Relaxed structures from a DFT study of interstitial Ru in Ta3N5 (Cmcm)

They can include metastable forms and reference structures, such as a clean host or a free molecule. Learned potentials proposed many of the starting structures, and made any amorphous part.

A periodic cell (N50RuTa30, charge +2), relaxed in r2SCAN:
81
Lattice="0 -10.2616 0 0 0 10.2984 -9.6807 -5.1308 0" pbc="T T T"
Ta -0.07 -1.445 0.474
Ta -7.735 -11.683 0.599
Ta -3.883 -11.647 0.594
Ta -5.788 -6.51 0.615
Ta -1.946 -6.512 0.62
N -5.807 -12.256 0.746
N -3.869 -7.119 0.753
N -0.005 -7.131 0.751
N -1.953 -1.977 0.757
N -7.751 -7.037 0.856
N -9.536 -14.921 1.224
N -7.726 -9.823 1.175
N -3.856 -9.804 1.21
N -5.851 -4.66 1.227
N -1.92 -4.654 1.211
N -7.738 -12.678 2.568
Ta -7.652 -8.375 2.566
Ta -3.856 -8.294 2.564
Ta 0.001 -8.18 2.565
N -5.773 -7.666 2.564
N -9.631 -7.55 2.567
N -1.935 -7.546 2.566
Ru -8.434 -5.838 2.565
Ta -5.793 -3.119 2.566
Ta -1.942 -3.113 2.567
N -3.86 -2.486 2.566
N -9.517 -14.92 3.914
N -3.849 -9.805 3.922
N -5.837 -4.659 3.907
N -1.928 -4.656 3.924
N -7.746 -9.822 3.955
N -7.75 -7.038 4.274
N -5.807 -12.255 4.382
N -3.871 -7.121 4.377
N -0.005 -7.13 4.381
N -1.953 -1.976 4.371
Ta -7.737 -11.681 4.537
Ta -3.884 -11.646 4.54
Ta -5.787 -6.509 4.522
Ta -1.946 -6.515 4.515
Ta -0.069 -1.444 4.658
Ta -7.734 -8.956 5.774
Ta -3.88 -8.909 5.758
Ta -0.003 -8.896 5.773
Ta -5.803 -3.778 5.768
Ta -1.954 -3.806 5.773
N -7.738 -13.425 5.904
N -9.669 -8.295 5.895
N -5.824 -8.301 5.886
N -1.936 -8.311 5.895
N -3.868 -3.187 5.903
N -7.729 -10.765 6.39
N -3.892 -10.764 6.367
N -5.807 -5.635 6.357
N -1.926 -5.64 6.372
N -0.068 -0.483 6.402
N -9.678 -13.023 7.715
N -5.799 -12.99 7.716
Ta -7.725 -12.32 7.716
Ta -3.856 -12.296 7.717
N -3.881 -7.858 7.716
N -7.747 -7.844 7.714
Ta -9.674 -7.174 7.717
Ta -5.814 -7.163 7.715
Ta -1.945 -7.185 7.716
N -1.931 -2.729 7.717
N -7.758 -10.767 9.041
N -0.058 -0.482 9.03
N -3.886 -10.764 9.062
N -5.8 -5.637 9.073
N -1.937 -5.641 9.056
N -7.738 -13.428 9.527
N -9.669 -8.294 9.539
N -5.827 -8.304 9.547
N -1.936 -8.31 9.539
N -3.87 -3.189 9.532
Ta -7.736 -8.957 9.651
Ta -3.883 -8.907 9.669
Ta -0.004 -8.894 9.66
Ta -5.806 -3.781 9.66
Ta -1.958 -3.807 9.657

A periodic cell (N50RuTa30, charge +4), relaxed in r2SCAN:
81
Lattice="0 -10.2616 0 0 0 10.2984 -9.6807 -5.1308 0" pbc="T T T"
Ta -7.737 -11.634 0.601
Ta -3.863 -11.636 0.604
Ta -5.754 -6.523 0.609
Ta -1.933 -6.505 0.614
Ta -0.039 -1.393 0.616
N -9.67 -12.276 0.727
N -5.814 -12.274 0.724
N -3.852 -7.089 0.77
N -1.949 -1.944 0.778
N -7.737 -6.832 1.03
N -7.737 -9.736 1.135
N -3.854 -9.787 1.202
N -1.953 -4.653 1.199
N -9.358 -14.911 1.301
N -6.123 -4.651 1.293
Ta -9.676 -13.257 2.567
Ta -5.819 -13.266 2.565
N -7.747 -12.458 2.567
Ta -7.751 -8.344 2.564
Ta -3.872 -8.288 2.567
N -5.771 -7.691 2.569
N -1.91 -7.54 2.567
Ru -7.743 -5.263 2.573
Ta -1.95 -3.153 2.566
N -0.027 -2.575 2.568
N -3.898 -2.448 2.566
N -9.35 -14.91 3.836
N -6.117 -4.654 3.837
N -3.842 -9.787 3.935
N -1.948 -4.654 3.938
N -7.724 -9.737 4.001
N -7.74 -6.841 4.117
N -9.671 -12.279 4.404
N -5.815 -12.276 4.407
N -3.851 -7.089 4.362
N -1.952 -1.95 4.358
Ta -7.739 -11.636 4.534
Ta -3.864 -11.635 4.529
Ta -5.757 -6.527 4.52
Ta -1.937 -6.507 4.523
Ta -0.042 -1.395 4.517
Ta -9.677 -13.996 5.812
Ta -7.743 -8.955 5.848
Ta -3.881 -8.905 5.761
N -9.632 -8.222 5.837
N -5.844 -8.226 5.848
Ta -1.918 -3.777 5.762
Ta -5.802 -3.734 5.805
N -7.737 -13.379 5.913
N -1.94 -8.301 5.896
N -3.855 -3.175 5.901
N -5.708 -5.596 6.333
N -0.096 -0.465 6.33
N -7.762 -10.746 6.422
N -3.924 -10.749 6.374
N -1.884 -5.616 6.379
N -5.794 -13.032 7.717
Ta -7.73 -12.313 7.715
Ta -3.817 -12.278 7.718
N 0 -7.908 7.717
N -7.739 -7.783 7.717
N -3.895 -7.828 7.717
Ta -9.674 -7.083 7.718
Ta -5.79 -7.088 7.713
Ta -1.968 -7.145 7.716
N -1.894 -2.692 7.717
N -7.742 -10.749 9.015
N -3.912 -10.746 9.057
N -5.704 -5.595 9.097
N -1.878 -5.616 9.056
N -0.083 -0.465 9.102
N -7.739 -13.381 9.52
N -1.942 -8.303 9.54
N -3.854 -3.174 9.537
Ta -9.679 -13.991 9.623
Ta -7.741 -8.956 9.575
N -9.631 -8.223 9.597
N -5.848 -8.223 9.589
Ta -5.804 -3.732 9.623
Ta -3.882 -8.901 9.676
Ta -1.918 -3.776 9.669

A periodic cell (N50RuTa30, charge +4, atomic moments summing to 1.8 μB), relaxed in r2SCAN:
81
Lattice="0 -10.2616 0 0 0 10.2984 -9.6807 -5.1308 0" pbc="T T T"
Ta -7.739 -11.635 0.602
Ta -3.877 -11.647 0.609
Ta -5.753 -6.555 0.585
Ta -1.924 -6.518 0.619
Ta -0.049 -1.424 0.584
N -9.667 -12.284 0.733
N -5.82 -12.279 0.73
N -3.848 -7.095 0.774
N -1.957 -1.957 0.775
N -7.741 -6.904 0.96
N -7.738 -9.748 1.145
N -3.859 -9.794 1.205
N -1.945 -4.661 1.202
N -9.335 -14.933 1.284
N -6.15 -4.67 1.276
Ta -9.644 -13.292 2.568
Ta -5.848 -13.301 2.566
N -7.747 -12.464 2.569
Ta -7.753 -8.332 2.565
Ta -3.86 -8.289 2.566
N -5.778 -7.653 2.568
N -1.902 -7.571 2.567
Ru -7.75 -5.359 2.571
Ta -1.96 -3.158 2.566
N -3.91 -2.477 2.566
N -0.025 -2.537 2.569
N -9.338 -14.933 3.85
N -6.148 -4.674 3.848
N -3.854 -9.794 3.932
N -1.937 -4.661 3.935
N -7.728 -9.749 3.989
N -7.743 -6.909 4.181
N -9.667 -12.285 4.399
N -5.821 -12.284 4.404
N -3.848 -7.092 4.357
N -1.959 -1.958 4.359
Ta -7.741 -11.636 4.536
Ta -3.878 -11.647 4.524
Ta -5.753 -6.553 4.545
Ta -1.927 -6.518 4.519
Ta -0.052 -1.423 4.546
Ta -9.672 -14.002 5.804
Ta -7.745 -8.948 5.832
Ta -3.873 -8.92 5.763
Ta -1.933 -3.793 5.765
Ta -5.814 -3.738 5.804
N -7.741 -13.381 5.918
N -1.934 -8.31 5.891
N -9.65 -8.243 5.854
N -5.831 -8.244 5.858
N -3.866 -3.186 5.894
N -5.7 -5.603 6.338
N -0.104 -0.473 6.338
N -3.918 -10.762 6.371
N -7.759 -10.739 6.418
N -1.897 -5.631 6.376
N -9.68 -13.039 7.718
N -5.8 -13.033 7.716
Ta -7.734 -12.308 7.717
Ta -3.831 -12.29 7.718
N -7.74 -7.779 7.716
N -3.886 -7.844 7.718
Ta -1.959 -7.157 7.718
Ta -5.784 -7.103 7.714
N -1.91 -2.709 7.717
Ta -0.002 -1.973 7.716
N -7.745 -10.741 9.022
N -3.911 -10.76 9.058
N -5.691 -5.602 9.091
N -1.891 -5.63 9.059
N -0.105 -0.472 9.094
N -7.742 -13.386 9.514
N -1.936 -8.312 9.547
N -3.866 -3.182 9.543
Ta -9.673 -14.002 9.634
Ta -7.743 -8.947 9.592
N -9.649 -8.242 9.579
N -5.834 -8.242 9.577
Ta -5.819 -3.742 9.635
Ta -3.872 -8.918 9.672
Ta -1.936 -3.791 9.668

A periodic cell (N50RuTa30), relaxed in r2SCAN:
81
Lattice="0 -10.2616 0 0 0 10.2984 -9.6807 -5.1308 0" pbc="T T T"
Ta -7.797 -11.68 0.604
Ta -3.815 -11.69 0.599
Ta -9.66 -6.52 0.608
Ta -5.808 -6.543 0.637
Ta -1.952 -6.522 0.619
N -7.745 -7.111 0.73
N -3.875 -7.111 0.726
N -5.807 -11.986 0.844
N -0.037 -7.136 0.764
N -1.893 -2.006 0.767
Ru -5.812 -9.765 0.965
N -7.928 -9.782 1.197
N -3.699 -9.79 1.192
N -0.003 -9.798 1.216
N -1.942 -4.668 1.218
N -5.811 -4.594 1.201
Ta -3.94 -8.221 2.548
N -7.757 -12.722 2.554
Ta -0.036 -8.267 2.567
Ta -7.689 -8.218 2.556
N -9.654 -7.576 2.583
N -1.966 -7.584 2.571
N -5.812 -7.27 2.638
Ta -5.819 -3.132 2.592
Ta -1.915 -3.133 2.568
N -3.862 -2.453 2.554
N -7.677 -9.778 3.899
N -3.924 -9.78 3.896
N -0.005 -9.797 3.916
N -1.92 -4.667 3.915
N -5.811 -4.627 3.953
N -5.81 -12.219 4.385
N -7.742 -7.113 4.404
N -3.872 -7.116 4.393
N -0.004 -7.112 4.369
N -1.935 -1.985 4.372
Ta -7.742 -11.636 4.51
Ta -3.872 -11.637 4.506
Ta -9.678 -6.52 4.511
Ta -5.805 -6.505 4.547
Ta -1.935 -6.516 4.519
Ta -7.738 -8.9 5.737
Ta -3.874 -8.903 5.731
Ta -0.002 -8.911 5.755
Ta -5.809 -3.761 5.774
Ta -1.935 -3.778 5.755
N -7.745 -13.43 5.894
N -9.672 -8.31 5.904
N -5.803 -8.277 5.913
N -1.938 -8.312 5.908
N -3.867 -3.168 5.889
N -7.755 -10.753 6.347
N -3.869 -10.754 6.344
N -5.797 -5.595 6.427
N -1.939 -5.627 6.362
N -0.012 -0.496 6.365
N -9.67 -12.986 7.711
N -5.804 -12.94 7.721
Ta -7.738 -12.284 7.703
Ta -3.857 -12.285 7.697
N -7.736 -7.827 7.729
N -3.873 -7.828 7.732
Ta -1.908 -7.157 7.714
Ta -5.797 -7.124 7.711
N -1.939 -2.727 7.709
Ta -0.007 -2.026 7.707
N -7.836 -10.768 9.029
N -3.777 -10.77 9.023
N -9.663 -5.628 9.061
N -5.813 -5.615 9.055
N -1.934 -5.631 9.063
N -1.906 -8.3 9.517
N -0.03 -3.166 9.516
N -7.729 -13.417 9.56
Ta -7.796 -8.918 9.597
Ta -3.827 -8.923 9.591
N -5.806 -8.351 9.64
Ta -5.813 -3.818 9.648
N -3.883 -3.156 9.559
Ta 0 -8.914 9.675
Ta -1.942 -3.787 9.675

A periodic cell (N50RuTa30, atomic moments summing to 1.8 μB), relaxed in r2SCAN:
81
Lattice="0 -10.2616 0 0 0 10.2984 -9.6807 -5.1308 0" pbc="T T T"
Ta -7.749 -11.642 0.614
Ta -3.86 -11.647 0.599
Ta -5.81 -6.535 0.604
Ta -1.928 -6.488 0.617
Ta -0.009 -1.35 0.606
N -5.805 -12.245 0.744
N -9.68 -12.236 0.751
N -7.769 -7.079 0.764
N -3.858 -7.073 0.757
N -1.934 -1.979 0.759
N -7.962 -9.78 1.246
N -3.656 -9.784 1.237
N -0.009 -9.764 1.225
Ru -5.804 -9.53 1.211
N -5.814 -4.663 1.223
N -1.936 -4.637 1.226
N -5.816 -7.709 2.538
Ta -9.679 -13.363 2.564
N -7.736 -12.685 2.571
Ta -7.809 -8.213 2.605
Ta -3.824 -8.216 2.598
N -1.899 -7.514 2.578
Ta -5.817 -3.137 2.563
Ta -1.953 -3.1 2.568
N -3.885 -2.423 2.575
N -0.044 -2.379 2.592
N -7.758 -9.766 3.936
N -3.846 -9.766 3.932
N -0.002 -9.761 3.926
N -5.81 -4.663 3.921
N -1.926 -4.632 3.925
N -9.672 -12.217 4.393
N -5.813 -12.248 4.392
N -7.75 -7.074 4.386
N -3.869 -7.072 4.376
N -1.951 -1.957 4.398
Ta -7.742 -11.623 4.533
Ta -3.875 -11.626 4.525
Ta -1.919 -6.475 4.535
Ta -0.017 -1.346 4.528
Ta -5.807 -6.492 4.566
Ta -7.747 -8.892 5.77
Ta -3.869 -8.894 5.765
Ta -0.005 -8.877 5.767
Ta -5.811 -3.735 5.762
Ta -1.934 -3.745 5.768
N -7.743 -13.415 5.907
N -9.676 -8.277 5.911
N -5.804 -8.294 5.914
N -1.937 -8.276 5.915
N -3.873 -3.153 5.901
N -7.727 -10.738 6.376
N -3.895 -10.738 6.371
N -5.806 -5.621 6.368
N -1.929 -5.595 6.375
N -0.019 -0.464 6.375
N -5.805 -12.985 7.709
N -9.67 -12.947 7.718
Ta -7.73 -12.274 7.726
Ta -3.864 -12.276 7.718
N -7.744 -7.817 7.732
N -3.867 -7.817 7.735
Ta -5.798 -7.136 7.72
Ta -1.913 -7.131 7.726
N -1.941 -2.686 7.711
Ta -0.002 -2.001 7.719
N -7.761 -10.743 9.062
N -3.857 -10.743 9.052
N -5.808 -5.625 9.06
N -1.919 -5.6 9.068
N -0.007 -0.467 9.067
N -7.736 -13.419 9.537
N -1.912 -8.267 9.529
N -3.875 -3.156 9.534
N -0.024 -3.134 9.523
Ta -7.778 -8.887 9.648
Ta -3.849 -8.889 9.641
N -5.809 -8.339 9.566
Ta -0.002 -8.878 9.679
Ta -5.813 -3.776 9.679
Ta -1.94 -3.753 9.683

A periodic cell (N50RuTa30, charge -2), relaxed in r2SCAN:
81
Lattice="0 -10.2616 0 0 0 10.2984 -9.6807 -5.1308 0" pbc="T T T"
Ta -7.658 -11.604 0.644
Ta -3.949 -11.606 0.614
Ta -5.808 -6.561 0.593
Ta -1.91 -6.486 0.604
Ta -0.03 -1.346 0.606
N -5.796 -12.402 0.717
N -9.647 -12.209 0.76
N -7.788 -7.057 0.753
N -3.843 -7.044 0.76
N -1.968 -1.961 0.763
Ru -5.799 -9.4 1.141
N -3.651 -9.765 1.245
N -0.021 -9.753 1.228
N -5.833 -4.705 1.241
N -1.912 -4.63 1.227
N -7.957 -9.764 1.255
Ta -9.676 -13.336 2.548
Ta -1.959 -3.08 2.548
N -7.722 -12.688 2.578
Ta -7.793 -8.22 2.595
Ta -3.846 -8.233 2.603
N -5.816 -7.677 2.564
N -1.9 -7.507 2.579
Ta -5.815 -3.146 2.564
N -3.892 -2.411 2.586
N -0.048 -2.361 2.59
N -9.679 -14.888 3.919
N -7.796 -9.769 3.946
N -3.803 -9.771 3.948
N -5.801 -4.672 3.921
N -1.944 -4.631 3.917
N -9.668 -12.212 4.391
N -5.812 -12.243 4.403
N -7.758 -7.078 4.398
N -3.867 -7.074 4.397
N -1.948 -1.958 4.398
Ta -7.734 -11.621 4.543
Ta -3.876 -11.63 4.537
Ta -1.923 -6.476 4.518
Ta -0.015 -1.344 4.516
Ta -5.807 -6.5 4.553
Ta -7.751 -8.889 5.767
Ta -3.869 -8.897 5.771
Ta -0.005 -8.88 5.759
Ta -5.812 -3.749 5.77
Ta -1.935 -3.747 5.763
N -7.745 -13.424 5.901
N -5.807 -8.303 5.915
N -1.932 -8.275 5.911
N -3.872 -3.158 5.894
N -0.001 -3.148 5.912
N -7.701 -10.74 6.382
N -3.925 -10.743 6.381
N -5.821 -5.634 6.368
N -1.913 -5.596 6.37
N -0.028 -0.463 6.373
N -5.804 -13.015 7.699
N -9.67 -12.949 7.708
Ta -7.725 -12.283 7.737
Ta -3.867 -12.286 7.737
N -7.758 -7.812 7.731
N -3.855 -7.815 7.731
Ta -5.793 -7.149 7.741
Ta -1.907 -7.129 7.726
N -1.944 -2.698 7.706
Ta -0.008 -1.995 7.726
N -3.809 -10.751 9.039
N -5.766 -5.65 9.049
N -7.808 -10.761 9.055
N -1.916 -5.589 9.061
N -0.032 -0.452 9.065
N -7.734 -13.435 9.526
N -5.815 -8.393 9.548
N -1.902 -8.25 9.537
N -3.879 -3.166 9.527
N -0.037 -3.119 9.535
Ta -7.784 -8.903 9.635
Ta -3.848 -8.899 9.645
Ta -9.676 -13.99 9.692
Ta -5.821 -3.793 9.699
Ta -1.948 -3.737 9.69

A periodic cell (N50RuTa30, charge -1, atomic moments summing to 0.9 μB), relaxed in r2SCAN:
81
Lattice="0 -10.2616 0 0 0 10.2984 -9.6807 -5.1308 0" pbc="T T T"
Ta -7.673 -11.619 0.616
Ta -3.941 -11.617 0.596
Ta -5.808 -6.56 0.602
Ta -1.91 -6.481 0.613
Ta -0.027 -1.346 0.607
N -5.807 -12.383 0.736
N -9.653 -12.217 0.75
N -7.781 -7.073 0.758
N -3.846 -7.059 0.756
N -1.962 -1.96 0.758
N -3.661 -9.767 1.245
N -0.014 -9.756 1.226
Ru -5.794 -9.463 1.188
N -5.818 -4.709 1.239
N -1.922 -4.628 1.228
N -7.943 -9.771 1.255
Ta -9.668 -13.343 2.55
N -7.723 -12.681 2.573
Ta -7.804 -8.201 2.6
Ta -3.825 -8.204 2.599
N -5.816 -7.683 2.567
N -1.889 -7.504 2.577
Ta -5.817 -3.162 2.563
Ta -1.963 -3.079 2.552
N -3.898 -2.418 2.577
N -0.052 -2.363 2.592
N -9.679 -14.886 3.921
N -7.765 -9.761 3.935
N -3.843 -9.761 3.933
N -5.809 -4.678 3.928
N -1.937 -4.627 3.92
N -5.813 -12.255 4.395
N -9.665 -12.211 4.39
N -7.76 -7.075 4.401
N -3.861 -7.07 4.39
N -1.956 -1.951 4.396
Ta -7.734 -11.619 4.535
Ta -3.883 -11.623 4.526
Ta -1.915 -6.47 4.528
Ta -0.022 -1.341 4.524
Ta -5.809 -6.504 4.565
Ta -7.75 -8.891 5.769
Ta -3.869 -8.893 5.767
Ta -0.005 -8.878 5.761
Ta -5.812 -3.744 5.773
Ta -1.935 -3.744 5.762
N -7.745 -13.418 5.902
N -9.68 -8.275 5.912
N -5.805 -8.304 5.913
N -1.935 -8.273 5.914
N -3.873 -3.157 5.896
N -7.711 -10.74 6.375
N -3.909 -10.739 6.368
N -5.81 -5.63 6.375
N -1.912 -5.592 6.374
N -0.025 -0.461 6.377
N -5.805 -13.006 7.7
N -9.671 -12.947 7.712
Ta -7.729 -12.28 7.731
Ta -3.864 -12.282 7.724
N -7.753 -7.817 7.733
N -3.86 -7.814 7.734
Ta -5.797 -7.144 7.733
Ta -1.908 -7.126 7.729
N -1.942 -2.691 7.708
Ta -0.007 -1.997 7.725
N -7.805 -10.753 9.048
N -3.819 -10.748 9.033
N -5.801 -5.652 9.062
N -1.92 -5.589 9.068
N -0.019 -0.458 9.068
N -7.732 -13.433 9.526
N -1.907 -8.255 9.535
N -3.882 -3.162 9.525
N -0.03 -3.128 9.528
Ta -7.778 -8.9 9.649
Ta -3.848 -8.9 9.643
N -5.809 -8.385 9.556
Ta -9.678 -13.996 9.687
Ta -5.814 -3.792 9.695
Ta -1.947 -3.738 9.691

A periodic cell (N50RuTa30, charge +1, atomic moments summing to 0.9 μB), relaxed in r2SCAN:
81
Lattice="0 -10.2616 0 0 0 10.2984 -9.6807 -5.1308 0" pbc="T T T"
Ta -7.79 -11.657 0.592
Ta -3.819 -11.666 0.583
Ta -9.672 -6.498 0.599
Ta -5.806 -6.52 0.619
Ta -1.939 -6.501 0.605
N -0.027 -7.135 0.742
N -1.904 -2.002 0.748
N -5.805 -11.887 0.823
N -7.749 -7.09 0.767
N -3.871 -7.086 0.762
N -5.805 -4.581 1.149
N -7.964 -9.787 1.233
N -3.658 -9.792 1.226
N -0.009 -9.784 1.215
Ru -5.81 -9.731 1.247
N -1.939 -4.653 1.215
N -7.741 -12.714 2.546
N -5.812 -7.792 2.471
N -3.88 -2.446 2.549
Ta -0.007 -8.258 2.557
Ta -7.811 -8.234 2.597
Ta -3.817 -8.239 2.586
N -1.904 -7.531 2.575
Ta -5.817 -3.141 2.59
Ta -1.942 -3.126 2.56
N -0.037 -2.403 2.585
N -7.753 -9.789 3.922
N -3.846 -9.79 3.919
N -0.005 -9.782 3.919
N -5.812 -4.671 3.895
N -1.918 -4.652 3.919
N -5.812 -12.268 4.39
N -9.676 -12.238 4.383
N -7.735 -7.091 4.361
N -3.882 -7.091 4.353
N -1.945 -1.979 4.387
Ta -7.755 -11.645 4.519
Ta -3.862 -11.647 4.513
Ta -1.924 -6.496 4.521
Ta -0.012 -1.367 4.518
Ta -5.804 -6.5 4.574
Ta -3.862 -8.915 5.748
Ta -5.81 -3.736 5.749
Ta -7.751 -8.912 5.754
Ta -0.004 -8.902 5.759
Ta -1.931 -3.768 5.76
N -7.744 -13.433 5.902
N -9.672 -8.295 5.902
N -5.804 -8.306 5.898
N -1.939 -8.295 5.906
N -3.869 -3.171 5.896
N -7.737 -10.756 6.358
N -3.889 -10.756 6.355
N -5.8 -5.634 6.356
N -1.937 -5.618 6.366
N -0.012 -0.487 6.367
N -9.67 -12.964 7.717
N -5.805 -12.984 7.691
Ta -7.742 -12.279 7.714
Ta -3.853 -12.28 7.706
N -7.734 -7.844 7.726
N -3.874 -7.846 7.728
Ta -9.678 -7.151 7.714
Ta -5.797 -7.172 7.683
Ta -1.917 -7.151 7.715
N -1.938 -2.702 7.712
N -7.792 -10.744 9.04
N -3.821 -10.746 9.033
N -5.816 -5.646 9.035
N -9.661 -5.616 9.059
N -1.938 -5.617 9.059
N -1.92 -8.292 9.52
N -0.014 -3.158 9.518
N -3.891 -3.149 9.549
N -7.718 -13.409 9.553
Ta -7.771 -8.898 9.636
Ta -3.852 -8.902 9.629
N -5.807 -8.314 9.601
Ta -5.813 -3.831 9.575
Ta -0.006 -8.895 9.672
Ta -1.936 -3.768 9.674

A periodic cell (N50RuTa30, charge +3, atomic moments summing to 0.9 μB), relaxed in r2SCAN:
81
Lattice="0 -10.2616 0 0 0 10.2984 -9.6807 -5.1308 0" pbc="T T T"
Ta -7.736 -11.622 0.6
Ta -3.866 -11.638 0.61
Ta -5.764 -6.521 0.612
Ta -1.93 -6.507 0.618
Ta -0.028 -1.391 0.616
N -9.668 -12.261 0.73
N -5.816 -12.258 0.726
N -3.852 -7.092 0.77
N -1.948 -1.949 0.777
N -7.737 -6.884 0.974
N -7.737 -9.736 1.144
N -3.846 -9.787 1.204
N -1.957 -4.653 1.201
N -9.384 -14.907 1.28
N -6.097 -4.647 1.272
Ta -9.649 -13.266 2.568
Ta -5.845 -13.278 2.566
N -7.746 -12.443 2.568
Ta -7.749 -8.314 2.565
Ta -3.865 -8.282 2.567
N -5.767 -7.687 2.569
N -1.9 -7.544 2.567
Ru -7.75 -5.294 2.569
Ta -1.954 -3.148 2.566
N -0.03 -2.572 2.568
N -3.908 -2.454 2.566
N -9.374 -14.905 3.858
N -3.837 -9.788 3.932
N -1.954 -4.653 3.936
N -6.094 -4.649 3.859
N -7.725 -9.739 3.99
N -7.74 -6.897 4.173
N -9.669 -12.262 4.403
N -5.817 -12.26 4.406
N -3.853 -7.092 4.363
N -1.95 -1.953 4.358
Ta -7.739 -11.623 4.538
Ta -3.867 -11.637 4.525
Ta -5.767 -6.523 4.518
Ta -1.934 -6.508 4.519
Ta -0.03 -1.392 4.517
Ta -9.675 -13.998 5.8
Ta -7.743 -8.936 5.829
Ta -3.878 -8.904 5.76
Ta -1.922 -3.776 5.761
Ta -5.807 -3.736 5.795
N -7.737 -13.377 5.916
N -1.934 -8.3 5.893
N -9.647 -8.237 5.857
N -5.829 -8.24 5.864
N -3.862 -3.174 5.897
N -5.717 -5.598 6.337
N -0.086 -0.468 6.334
N -7.757 -10.73 6.418
N -3.916 -10.75 6.372
N -1.891 -5.617 6.377
N -9.677 -13.025 7.717
N -5.797 -13.018 7.717
Ta -7.729 -12.303 7.716
Ta -3.83 -12.278 7.718
N -7.738 -7.775 7.716
N -3.881 -7.829 7.717
Ta -9.676 -7.098 7.718
Ta -5.786 -7.101 7.714
Ta -1.954 -7.145 7.716
N -1.909 -2.693 7.718
N -7.741 -10.733 9.018
N -3.907 -10.748 9.059
N -5.714 -5.598 9.093
N -1.887 -5.617 9.057
N -0.076 -0.467 9.097
N -7.74 -13.379 9.518
N -1.934 -8.301 9.543
N -3.862 -3.173 9.541
Ta -9.677 -13.995 9.634
Ta -7.742 -8.938 9.592
N -9.646 -8.238 9.577
N -5.833 -8.238 9.573
Ta -5.809 -3.735 9.635
Ta -3.879 -8.901 9.674
Ta -1.924 -3.775 9.669

A periodic cell (N50RuTa30, charge +6), relaxed in r2SCAN:
81
Lattice="0 -10.2616 0 0 0 10.2984 -9.6807 -5.1308 0" pbc="T T T"
Ta -3.876 -11.652 0.605
Ta -7.739 -11.646 0.597
Ta -5.742 -6.573 0.583
Ta -1.924 -6.52 0.611
Ta -0.063 -1.435 0.583
N -9.665 -12.305 0.722
N -5.82 -12.301 0.721
N -3.846 -7.085 0.785
N -1.959 -1.951 0.784
N -7.739 -9.738 1.125
N -7.742 -6.821 1.055
N -3.857 -9.796 1.197
N -1.943 -4.665 1.196
N -9.28 -14.934 1.308
N -6.207 -4.674 1.295
Ta -9.659 -13.278 2.564
Ta -5.834 -13.291 2.56
N -7.747 -12.442 2.567
Ta -7.754 -8.386 2.566
Ta -3.853 -8.308 2.566
N -5.775 -7.681 2.569
N -1.898 -7.576 2.569
Ru -7.75 -5.333 2.577
Ta -1.962 -3.176 2.567
N -0.029 -2.564 2.571
N -3.914 -2.479 2.566
N -9.283 -14.94 3.811
N -6.201 -4.689 3.8
N -3.856 -9.794 3.939
N -1.931 -4.662 3.943
N -7.722 -9.74 4.014
N -7.744 -6.82 4.083
N -3.845 -7.08 4.346
N -1.962 -1.944 4.347
N -9.665 -12.314 4.41
N -5.823 -12.319 4.414
Ta -7.74 -11.655 4.534
Ta -3.882 -11.65 4.522
Ta -5.741 -6.569 4.54
Ta -1.924 -6.522 4.522
Ta -0.07 -1.437 4.548
Ta -9.677 -13.99 5.832
Ta -3.881 -8.926 5.769
N -9.628 -8.221 5.825
N -5.849 -8.226 5.831
Ta -1.922 -3.798 5.774
Ta -5.804 -3.725 5.843
N -7.741 -13.385 5.92
Ta -7.744 -8.971 5.869
N -1.946 -8.306 5.898
N -3.852 -3.187 5.894
N -5.691 -5.602 6.322
N -0.12 -0.468 6.325
N -7.767 -10.758 6.425
N -3.93 -10.765 6.371
N -1.884 -5.63 6.379
N -5.793 -13.049 7.714
Ta -7.739 -12.317 7.716
N -0.006 -7.92 7.719
N -7.742 -7.779 7.717
N -3.911 -7.84 7.717
Ta -1.984 -7.155 7.719
Ta -5.787 -7.075 7.712
N -1.886 -2.707 7.716
Ta -3.811 -2.024 7.723
Ta -0.002 -1.94 7.717
N -7.746 -10.758 9.014
N -3.92 -10.759 9.055
N -5.657 -5.598 9.106
N -1.88 -5.627 9.056
N -0.13 -0.465 9.109
N -7.741 -13.387 9.511
N -1.948 -8.31 9.543
N -3.855 -3.176 9.54
Ta -9.678 -13.989 9.622
Ta -7.743 -8.969 9.559
N -9.63 -8.221 9.608
N -5.854 -8.223 9.603
Ta -5.815 -3.735 9.625
Ta -3.878 -8.92 9.674
Ta -1.929 -3.789 9.67
